Monoclinic Na3VP2O8 from first principles

The starting structure is that of Na3FeP2O8 (C2/c), with Fe replaced by V.

Method
VASP relaxed the atoms and the lattice in PBE+U, with PBE PAW potentials (O, Na_pv, P, V_pv), a 520 eV cutoff, Gaussian smearing of 0.05 eV, U = 3.25 eV on V d and 5×5×2 k-points along the computed cell's own vectors. r2SCAN was run once at that geometry, with no U, from the same starting spins. The spins are collinear and spin–orbit coupling is left out, so no moment has an orbital part. An atom's moment is the part within a sphere round it, so the atoms' moments needn't add up to the cell's. In a test, such moments on V to Ni lay typically 0.2 to 0.4 μB from measured ordered moments. In a test, a search of spin orders like the one below ended with antiparallel spins for three in four known antiferromagnets, and with parallel ones for seven in eight ferromagnets.

Computing times, on virtual CPUs of a shared Intel Xeon server
Method | k-points | Work | Runs | Total CPU time
PBE+U (VASP) | 5×5×2 | 1 cell of 28 atoms, relaxed | 4 | 3.5 h
r2SCAN (VASP) | 5×5×2 | 1 cell of 28 atoms, fixed geometry | 1 | 73 min
A total includes any relaxation, mostly from another method's geometry, and further runs for band edges, spin states, other properties or references, whose cells and meshes can differ.

The PBE+U formation energy is against the pure elements, each relaxed by the same method but with no U on V. It includes the fitted corrections of Wang et al. (2021) that the Materials Project uses: −0.687 eV for each O and −1.700 eV for each V. In a test on known compounds, such values lay typically 0.05 eV per atom from measured enthalpies, and over 0.18 in one case of ten. It doesn't show whether the crystal is stable against other compounds.

Results
Property | Method and value
Net spin moment of the 28-atom cell | PBE+U gives 4.00 μB, r2SCAN gives 4.00 μB
Formation energy | PBE+U gives −2.657 eV/atom
Volume | PBE+U gives 11.84 Å³ per atom

In PBE+U the state given has parallel spins, and a gap at the computed k-points. Its spins started with sizes of 3 μB on V. The crystal was first relaxed from a start with parallel spins, and one other pattern of signs was then tried at that geometry. The first state is the one given. The other had antiparallel spins that cancel, and lay within 1 meV per atom of V of it, above or below. So small a difference leaves the true order open. The relaxation kept the symmetry of the atoms and their starting spins. Any distortions of under 0.02 Å were then averaged out.

Structure
The crystal is monoclinic (C2/c). Its 28-atom cell in extended XYZ format, in Å:
28
Lattice="4.6427 -2.5358 0.0111 4.6427 2.5358 0.0111 -0.4656 0 14.0802" pbc="T T T"
O 7.252 0.515 12.889
O 1.335 0.515 8.253
O 1.568 -0.515 1.213
O 7.484 -0.515 5.849
O 4.93 1.427 12.482
O 3.657 1.427 8.661
O 3.89 -1.427 1.621
O 5.162 -1.427 5.442
O 5.221 -0.864 13.587
O 3.366 -0.864 7.555
O 3.599 0.864 0.515
O 5.454 0.864 6.547
O 6.02 0.576 4.106
O 3.032 0.576 2.956
O 2.8 -0.576 9.996
O 5.787 -0.576 11.146
Na 4.526 2.28 3.531
Na 4.293 -2.28 10.571
Na 6.142 -0.22 1.917
Na 2.91 -0.22 5.146
Na 5.91 0.22 8.957
Na 2.677 0.22 12.186
P 3.031 -0.106 1.59
P 2.798 0.106 8.63
P 6.022 -0.106 5.472
P 5.789 0.106 12.512
V -0.233 0 7.04
V 0 0 0

Spin moments in μB, in the same order of atoms:
PBE+U: 0.00 0.00 0.00 0.00 −0.01 −0.01 −0.01 −0.01 0.00 0.00 0.00 0.00 0.00 0.00 0.00 0.00 0.00 0.00 0.00 0.00 0.00 0.00 0.00 0.00 0.00 0.00 1.89 1.89
r2SCAN: 0.00 0.00 0.00 0.00 0.00 0.00 0.00 0.00 0.00 0.00 0.00 0.00 0.00 0.00 0.00 0.00 0.00 0.00 0.00 0.00 0.00 0.00 0.00 0.00 0.00 0.00 1.86 1.86